Relaxed structures: Ba3Fe2PbO9

In Ba3Fe2PbO9, every Ba atom was replaced by Ca or Sr. Each began in the structure of Ba3Fe2PbO9, and the atoms and the lattice relaxed within its symmetry.

Ca3Fe2PbO9 (P-3m1), spin-polarized, unstable to distortion according to a learned potential, relaxed in r2SCAN (VASP):
{"group": "P-3m1", "cell": {"a": 5.366, "c": 7.532}, "sites": [["Ca", "1a", 0, 0, 0], ["Ca", "2d", "1/3", "2/3", 0.2396], ["Fe", "2d", "1/3", "2/3", 0.8397], ["O", "3e", 0, 0.5, 0], ["O", "6i", 0.1687, 0.3374, 0.7162], ["Pb", "1b", 0, 0, 0.5]]}

Ca3Fe2PbO9 (P-3m1), spin-polarized, unstable to distortion according to a learned potential, relaxed in PBEsol (VASP):
{"group": "P-3m1", "cell": {"a": 5.315, "c": 7.623}, "sites": [["Ca", "1a", 0, 0, 0], ["Ca", "2d", "1/3", "2/3", 0.2322], ["Fe", "2d", "1/3", "2/3", 0.8407], ["O", "3e", 0, 0.5, 0], ["O", "6i", 0.168, 0.3361, 0.7212], ["Pb", "1b", 0, 0, 0.5]]}

Sr3Fe2PbO9 (P-3m1), spin-polarized, unstable to distortion according to a learned potential, relaxed in PBEsol (VASP):
{"group": "P-3m1", "cell": {"a": 5.531, "c": 6.94}, "sites": [["Fe", "2d", "1/3", "2/3", 0.8454], ["O", "3e", 0, 0.5, 0], ["O", "6i", 0.1746, 0.3493, 0.6894], ["Pb", "1b", 0, 0, 0.5], ["Sr", "1a", 0, 0, 0], ["Sr", "2d", "1/3", "2/3", 0.309]]}

Ca3Fe2PbO9 (P-3m1), held on the lattice of Ba3Fe2PbO9, spin-polarized, relaxed in r2SCAN (VASP):
{"group": "P-3m1", "cell": {"a": 5.729, "c": 7.035}, "sites": [["Ca", "1a", 0, 0, 0], ["Ca", "2d", "1/3", "2/3", 0.2566], ["Fe", "2d", "1/3", "2/3", 0.8296], ["O", "3e", 0, 0.5, 0], ["O", "6i", 0.1685, 0.337, 0.6963], ["Pb", "1b", 0, 0, 0.5]]}

Ca3Fe2PbO9 (P-3m1), held on the lattice of Ba3Fe2PbO9, spin-polarized, relaxed in PBEsol (VASP):
{"group": "P-3m1", "cell": {"a": 5.686, "c": 7.003}, "sites": [["Ca", "1a", 0, 0, 0], ["Ca", "2d", "1/3", "2/3", 0.2443], ["Fe", "2d", "1/3", "2/3", 0.8307], ["O", "3e", 0, 0.5, 0], ["O", "6i", 0.1721, 0.3443, 0.7075], ["Pb", "1b", 0, 0, 0.5]]}
